La2PdZnSb2O2 (P-4m2)

La2PdZnSb2O2 was modelled from La2PdZnAs2O2 (P-4m2) by replacing As by Sb.

How was it computed?
VASP relaxed the cell in r2SCAN, with PBE PAW potentials (O, Zn, Pd, Sb, La), a 520 eV cutoff, Gaussian smearing of 0.1 eV. That geometry also served for the hybrid HSE06 (VASP). A copy was also relaxed with PBEsol (VASP) and the machine-learned potential MACE-MPA-0.

Computing times, on virtual CPUs of a shared Intel Xeon server
Method | k-points | One run
r2SCAN (VASP) | 9×9×4 | not given
r2SCAN (GPAW) | 9×9×4 | 43 min on 8 CPUs
PBEsol (VASP) | 9×9×4 | not given
LAK (VASP) | 9×9×4 | not given
TM (VASP) | 9×9×4 | not given
HSE06 (VASP) | 8×8×4 | not given
MACE-MPA-0 | n/a | under 1 s on 1 CPU
PBEsol+DMFT (w2dynamics) | 8×8×4 | not given
One run is the wall time to compute the 8-atom cell from scratch, at fixed geometry with those k-points, plus any analysis of its bands, orbitals and charges, which differs between methods. HSE06 (VASP) takes its exact exchange from every second k-point along each axis. DMFT's k-points and times are for primitive cells, which can have fewer atoms, and one run covers its bands and all the iterations of its loop.

HSE06 tends to make a metal's bands too wide and its moments too large, so a GGA is often nearer to measurement. The density of states is a broadened average over interpolated bands, and can be 20% or more from the value at the Fermi level itself.

Where are the atoms?
The crystal is tetragonal (P-4m2). Its primitive cell in fractional coordinates:
a, b, c = 4.105, 4.105, 10.072 Å; α, β, γ = 90°, 90°, 90°
O 0.5 0.5 0.5
O 0 0 0.5
Zn 0.5 0.5 0
Sb 0 0.5 0.8242
Sb 0.5 0 0.1758
Pd 0 0 0
La 0 0.5 0.3802
La 0.5 0 0.6198

What does the calculation predict?
Formation energy (eV/atom): r2SCAN gives −1.998, PBEsol gives −1.842, MACE-MPA-0 gives −1.875
Volume per atom (Å³): r2SCAN gives 21.21, PBEsol gives 20.46, MACE-MPA-0 gives 20.84
Bulk modulus (GPa): MACE-MPA-0 gives 79
Density of states at E_F (states/eV per atom): r2SCAN gives 0.26, HSE06 gives 0.18, PBEsol gives 0.28

It has no band gap in r2SCAN, and the states at the Fermi level are mainly Pd d and Sb p. It has none in HSE06 either. Dynamical mean-field theory (PBEsol+DMFT in w2dynamics; U = 5.2 eV and J = 0.7 eV on Pd d; a static U of 8 eV on O p and 2 eV on Sb p; no 4f states) describes the paramagnet at 600 K. Such results depend on U and J, and some true Mott insulators stay metals. The paramagnet is a Fermi liquid. It has a mass enhancement of 1.0 and no large unscreened d moment.

What is known of its stability?
At 0 K, MACE-MPA-0 finds no imaginary vibration in a supercell of 32 atoms.